Relaxed structures: BaSeS

Films of BaSeS with (010) faces were cut to different thicknesses. Each has the bulk's composition, and bare surfaces. Indices refer to the conventional cell of the ordered crystal (Cc). The in-plane lattice was held at the bulk's, and all atoms relaxed.

The (010) surface of BaSeS (Cc), 4.9 Å film, relaxed in PBE (VASP):
12
Lattice="9.2831 0.0005 0 -4.4451 8.4203 0 0 0 16.6245" pbc="T T F"
Se 4.45 1.583 6.477
Se -2.418 5.792 6.476
S 2.544 2.667 7.026
S 4.961 6.876 7.029
Ba 0.168 4.171 8.247
Ba 2.587 8.383 8.251
Ba 4.809 4.171 8.377
Ba -2.054 8.382 8.374
S 7.185 2.667 9.599
S 0.319 6.876 9.595
Se -0.192 1.583 10.148
Se 2.224 5.792 10.148

The (010) surface of BaSeS (Cc), 7.4 Å film, relaxed in PBE (VASP):
18
Lattice="9.2831 0.0005 0 -4.4451 8.4203 0 0 0 19.0808" pbc="T T F"
S 2.998 3.384 6.739
Ba 2.29 8.269 6.737
Se -2.576 5.884 6.996
Se 4.031 1.451 7.314
Ba 0.239 4.174 7.901
S 4.918 6.927 7.885
Se -0.435 1.029 8.711
S 0.914 7.015 9.049
Ba 4.848 3.969 9.25
Ba -2.016 8.179 9.83
S 7.778 2.806 10.032
Se 1.984 5.239 10.37
S 2.499 2.716 11.196
Ba 2.658 8.385 11.179
Se -2.833 5.661 11.767
Se 4.289 1.674 12.084
Ba -0.129 4.058 12.344
S -3.866 7.594 12.342

The (010) surface of BaSeS (Cc), 9.8 Å film, relaxed in PBE (VASP):
24
Lattice="9.2831 0.0005 0 -4.4451 8.4203 0 0 0 21.5372" pbc="T T F"
S 2.6 3.089 6.825
Se -2.468 5.858 6.794
Ba 2.414 8.289 6.925
Se 4.101 1.421 7.043
S 5.104 7.004 7.73
Ba 0.085 4.236 8.267
Ba 4.793 4.099 8.78
Se -0.633 1.214 9.095
S 0.969 7.114 9.23
Ba -2.005 8.358 9.555
S 7.475 2.773 10.338
Se 2.146 5.49 10.371
S 2.834 2.773 11.199
Se -2.495 5.49 11.166
Ba 2.636 8.358 11.982
S -3.673 7.114 12.307
Se 4.009 1.214 12.442
Ba 0.152 4.099 12.758
Ba 4.727 4.236 13.27
S 0.463 7.004 13.807
Se -0.541 1.421 14.494
Ba -2.227 8.289 14.612
S 7.242 3.089 14.712
Se 2.174 5.858 14.743
